Orthorhombic PbPN3 from first principles

This crystal was derived from TiPN3 (Amm2) by replacing Ti by Mo, then replacing Mo by Pb.

PBEsol: plane-wave DFT (VASP), gave the structure
MACE-MPA-0: machine-learned potential, relaxed for itself

Computing times, on virtual CPUs of a shared server
Method | k-points | One run
PBEsol (VASP) | 13×8×8 | 3.7 min on 1 CPU
MACE-MPA-0 | n/a | under 1 s on 1 CPU
One run is the wall time to compute the 5-atom cell from scratch, at fixed geometry with those k-points, plus any analysis of its bands, orbitals and charges, which differs between methods.

A machine-learned potential finds that this structure, once disturbed, distorts and gains at least 22 meV per atom. Spin-orbit coupling is left out of the properties listed below, though the crystal holds Pb. The formation energy's elemental references include orthorhombic P. In PBEsol, the valence edge lies off the points of symmetry and was only roughly located, which at times puts the hole mass 10% or more off.

The crystal is orthorhombic (Amm2). Its primitive cell in fractional coordinates:
a, b, c = 3.089, 5.083, 5.083 Å; α, β, γ = 67.71°, 90°, 90°
N 0.5 0.731 0.2099
N 0 0.1739 0.1739
N 0.5 0.2099 0.731
P 0.5 0.0734 0.0734
Pb 0 0.4399 0.4399

P has 4 N at 1.61 to 1.76 Å; Pb has 5 N at 2.15 to 2.25 Å.

Band gap (eV): PBEsol gives 0.32
Formation energy (eV/atom): PBEsol gives 0.357, MACE-MPA-0 gives 0.356
Volume per atom (Å³): PBEsol gives 14.77, MACE-MPA-0 gives 15.25
Harmonic-mean electron mass (m_e): PBEsol gives 0.268
Harmonic-mean hole mass (m_e): PBEsol gives 0.82

In PBEsol the gap is nearly direct; the valence edge is mainly N p; the conduction edge is mainly N s and Pb s.

At 0 K, MACE-MPA-0 finds it unstable, with imaginary vibration at the zone centre (down to 92i cm⁻¹). In PBEsol it is unstable against its elements.